Relaxed structures: Nb2WMoSe8

One point defect at a time was put into Nb2WMoSe8: W-on-Se antisite (site 3 of 4); W-on-Nb antisite; F interstitial. The perfect cell has 36 atoms. Its lattice was held, and the atoms relaxed.

Nb2WMoSe8 (P-6m2), relaxed in r2SCAN+D3(BJ):
{"group": "P-6m2", "cell": {"a": 3.377, "c": 25.834}, "sites": [["Mo", "1a", 0, 0, 0], ["Nb", "2i", "2/3", "1/3", 0.2496], ["Se", "2g", 0, 0, 0.1842], ["Se", "2g", 0, 0, 0.315], ["Se", "2i", "2/3", "1/3", 0.0631], ["Se", "2i", "2/3", "1/3", 0.4367], ["W", "1b", 0, 0, 0.5]]}

Nb2WMoSe8 (P-6m2), relaxed in rVV10:
{"group": "P-6m2", "cell": {"a": 3.428, "c": 26.096}, "sites": [["Mo", "1a", 0, 0, 0], ["Nb", "2i", "2/3", "1/3", 0.2496], ["Se", "2g", 0, 0, 0.1837], ["Se", "2g", 0, 0, 0.3156], ["Se", "2i", "2/3", "1/3", 0.0637], ["Se", "2i", "2/3", "1/3", 0.4361], ["W", "1b", 0, 0, 0.5]]}

A neutral W-on-Se antisite (site 3 of 4) in Nb2WMoSe8 (P-6m2), 36-atom cell, relaxed in r2SCAN+D3(BJ):
{"group": "P31m", "cell": {"a": 5.85, "c": 25.834}, "sites": [["Mo", "1a", 0, 0, 0.0008], ["Mo", "2b", "1/3", "2/3", 0.0018], ["Nb", "3c", 0, 0.6667, 0.7512], ["Nb", "3c", 0, 0.6788, 0.2479], ["Se", "1a", 0, 0, 0.3169], ["Se", "1a", 0, 0, 0.6859], ["Se", "1a", 0, 0, 0.8167], ["Se", "2b", "1/3", "2/3", 0.1803], ["Se", "2b", "1/3", "2/3", 0.3127], ["Se", "2b", "1/3", "2/3", 0.6858], ["Se", "2b", "1/3", "2/3", 0.8166], ["Se", "3c", 0, 0.6653, 0.9383], ["Se", "3c", 0, 0.6666, 0.4368], ["Se", "3c", 0, 0.6667, 0.5633], ["Se", "3c", 0, 0.67, 0.0646], ["W", "1a", 0, 0, 0.179], ["W", "1a", 0, 0, 0.5], ["W", "2b", "1/3", "2/3", 0.5]]}

A neutral W-on-Se antisite (site 3 of 4) in Nb2WMoSe8 (P-6m2), 36-atom cell, relaxed in rVV10:
{"group": "P31m", "cell": {"a": 5.938, "c": 26.096}, "sites": [["Mo", "1a", 0, 0, 0.0001], ["Mo", "2b", "1/3", "2/3", 0.0011], ["Nb", "3c", 0, 0.6667, 0.7509], ["Nb", "3c", 0, 0.6788, 0.2485], ["Se", "1a", 0, 0, 0.3182], ["Se", "1a", 0, 0, 0.685], ["Se", "1a", 0, 0, 0.8169], ["Se", "2b", "1/3", "2/3", 0.1803], ["Se", "2b", "1/3", "2/3", 0.3138], ["Se", "2b", "1/3", "2/3", 0.685], ["Se", "2b", "1/3", "2/3", 0.8169], ["Se", "3c", 0, 0.6654, 0.937], ["Se", "3c", 0, 0.6665, 0.4364], ["Se", "3c", 0, 0.6667, 0.5643], ["Se", "3c", 0, 0.6698, 0.0646], ["W", "1a", 0, 0, 0.1795], ["W", "1a", 0, 0, 0.5003], ["W", "2b", "1/3", "2/3", 0.5004]]}

A neutral W-on-Nb antisite in Nb2WMoSe8 (P-6m2), 36-atom cell, relaxed in r2SCAN+D3(BJ):
{"group": "P31m", "cell": {"a": 5.85, "c": 25.834}, "sites": [["Mo", "3c", 0, 0.3334, 0.0005], ["Nb", "1a", 0, 0, 0.7504], ["Nb", "2b", "1/3", "2/3", 0.2496], ["Nb", "2b", "1/3", "2/3", 0.7504], ["Se", "1a", 0, 0, 0.0635], ["Se", "1a", 0, 0, 0.4363], ["Se", "1a", 0, 0, 0.5628], ["Se", "1a", 0, 0, 0.9374], ["Se", "2b", "1/3", "2/3", 0.0635], ["Se", "2b", "1/3", "2/3", 0.4362], ["Se", "2b", "1/3", "2/3", 0.5628], ["Se", "2b", "1/3", "2/3", 0.9374], ["Se", "3c", 0, 0.327, 0.3141], ["Se", "3c", 0, 0.327, 0.1851], ["Se", "3c", 0, 0.3333, 0.685], ["Se", "3c", 0, 0.3333, 0.8158], ["W", "1a", 0, 0, 0.2496], ["W", "3c", 0, 0.3334, 0.4995]]}

A neutral W-on-Nb antisite in Nb2WMoSe8 (P-6m2), 36-atom cell, relaxed in rVV10:
{"group": "P31m", "cell": {"a": 5.938, "c": 26.096}, "sites": [["Mo", "3c", 0, 0.3334, 0.0005], ["Nb", "1a", 0, 0, 0.7504], ["Nb", "2b", "1/3", "2/3", 0.2496], ["Nb", "2b", "1/3", "2/3", 0.7504], ["Se", "1a", 0, 0, 0.0641], ["Se", "1a", 0, 0, 0.4357], ["Se", "1a", 0, 0, 0.5635], ["Se", "1a", 0, 0, 0.9368], ["Se", "2b", "1/3", "2/3", 0.0642], ["Se", "2b", "1/3", "2/3", 0.4356], ["Se", "2b", "1/3", "2/3", 0.5635], ["Se", "2b", "1/3", "2/3", 0.9368], ["Se", "3c", 0, 0.3274, 0.1845], ["Se", "3c", 0, 0.3274, 0.3148], ["Se", "3c", 0, 0.3333, 0.6844], ["Se", "3c", 0, 0.3333, 0.8163], ["W", "1a", 0, 0, 0.2496], ["W", "3c", 0, 0.3334, 0.4996]]}

A neutral F interstitial in Nb2WMoSe8 (P-6m2), 36-atom cell, relaxed in r2SCAN+D3(BJ) (doubtful: the result may have an error that comes from the set-up or the analysis):
37
Lattice="-5.0661 2.9249 0 -5.0661 -2.9249 0 0 0 25.834" pbc="T T T"
Se -5.441 -1.324 1.429
Se -7.143 1.579 1.428
Se -3.738 1.578 1.445
Se -0.643 -0.214 3.961
Se -3.794 -1.983 5.022
Se -5.747 0.482 5.019
F -2.555 0.896 5.641
Nb -0.704 -0.173 6.659
Nb -7.481 -0.225 6.807
Nb -4.048 -0.127 6.807
Se -4.119 -2.122 8.41
Se -5.79 0.834 8.411
Se -2.345 0.774 8.499
Se -5.674 -1.199 11.424
Se -2.302 -1.208 11.424
Se -3.988 1.722 11.421
W -7.364 -0.231 13.049
W -3.985 -0.228 13.049
W -0.609 -0.229 13.045
Se -5.673 -1.206 14.681
Se -2.295 -1.205 14.681
Se -3.986 1.72 14.681
Se -7.266 -0.283 17.677
Se -3.889 -0.283 17.677
Se -0.511 -0.283 17.677
Nb -5.574 -1.259 19.358
Nb -2.197 -1.259 19.358
Nb -3.886 1.666 19.359
Se -7.26 -0.286 21.042
Se -3.883 -0.286 21.042
Se -0.505 -0.286 21.042
Se -5.443 -1.341 24.019
Se -7.129 1.59 24.019
Se -3.758 1.59 24.01
Mo -7.138 -0.369 25.641
Mo -3.753 -0.354 25.641
Mo -5.435 2.558 25.657

A neutral F interstitial in Nb2WMoSe8 (P-6m2), 36-atom cell, relaxed in rVV10 (doubtful: the result may have an error that comes from the set-up or the analysis):
37
Lattice="-5.1426 2.9691 0 -5.1426 -2.9691 0 0 0 26.0958" pbc="T T T"
Se -5.541 -1.332 1.459
Se -7.269 1.613 1.459
Se -3.81 1.611 1.48
Se -0.668 -0.203 3.995
Se -3.812 -2.011 5.064
Se -5.818 0.453 5.064
F -2.591 0.906 5.698
Nb -0.689 -0.192 6.723
Nb -7.579 -0.243 6.885
Nb -4.09 -0.138 6.885
Se -4.164 -2.164 8.514
Se -5.862 0.833 8.514
Se -2.356 0.77 8.604
Se -5.758 -1.217 11.519
Se -2.335 -1.227 11.519
Se -4.047 1.747 11.515
W -7.474 -0.235 13.175
W -4.044 -0.232 13.175
W -0.617 -0.233 13.171
Se -5.757 -1.224 14.84
Se -2.329 -1.224 14.84
Se -4.045 1.746 14.841
Se -7.378 -0.285 17.84
Se -3.95 -0.285 17.84
Se -0.521 -0.285 17.84
Nb -5.661 -1.276 19.552
Nb -2.233 -1.276 19.552
Nb -3.947 1.693 19.552
Se -7.373 -0.288 21.266
Se -3.945 -0.289 21.266
Se -0.516 -0.288 21.266
Se -3.83 1.623 24.24
Se -5.541 -1.352 24.251
Se -7.252 1.623 24.251
Mo -7.264 -0.365 25.903
Mo -3.825 -0.347 25.903
Mo -5.531 2.605 25.92
